Relaxed structures: NaFeN

Biaxial strain was applied to NaFeN in the (10-10) plane. Positive strain is tensile. Indices refer to the conventional cell of the ordered crystal (P63mc). The atoms and the rest of the lattice relaxed, so that the only stress is the imposed one.

NaFeN (P63mc), relaxed in PBE (VASP):
{"group": "P6_3mc", "cell": {"a": 3.008, "c": 9.872}, "sites": [["Fe", "2a", 0, 0, 0.0181], ["N", "2b", "1/3", "2/3", 0.5649], ["Na", "2b", "1/3", "2/3", 0.2616]]}

NaFeN (P63mc), -1% biaxial strain in the (10-10) plane, relaxed in PBE (VASP):
{"group": "Cmc2_1", "cell": {"a": 2.978, "b": 5.243, "c": 9.773}, "sites": [["Fe", "4a", 0, 0.0021, 0.4823], ["N", "4a", 0, 0.3334, 0.435], ["Na", "4a", 0, 0.3314, 0.738]]}

NaFeN (P63mc), -0.5% biaxial strain in the (10-10) plane, relaxed in PBE (VASP):
{"group": "Cmc2_1", "cell": {"a": 2.993, "b": 5.229, "c": 9.823}, "sites": [["Fe", "4a", 0, 0.0011, 0.4821], ["N", "4a", 0, 0.3334, 0.4351], ["Na", "4a", 0, 0.3323, 0.7382]]}

NaFeN (P63mc), +0.5% biaxial strain in the (10-10) plane, relaxed in PBE (VASP):
{"group": "Cmc2_1", "cell": {"a": 3.024, "b": 5.193, "c": 9.922}, "sites": [["Fe", "4a", 0, 0.0011, 0.5183], ["N", "4a", 0, 0.3333, 0.065], ["Na", "4a", 0, 0.3344, 0.7613]]}

NaFeN (P63mc), +1% biaxial strain in the (10-10) plane, relaxed in PBE (VASP):
{"group": "Cmc2_1", "cell": {"a": 3.039, "b": 5.18, "c": 9.971}, "sites": [["Fe", "4a", 0, 0.0021, 0.5186], ["N", "4a", 0, 0.3331, 0.0648], ["Na", "4a", 0, 0.3355, 0.7612]]}

NaFeN (P63mc), +1% biaxial strain in the (10-10) plane, other dimensions held, relaxed in PBE (VASP):
{"group": "Cmc2_1", "cell": {"a": 3.039, "b": 5.211, "c": 9.971}, "sites": [["Fe", "4a", 0, 0.0012, 0.5189], ["N", "4a", 0, 0.3332, 0.0646], ["Na", "4a", 0, 0.3347, 0.7612]]}
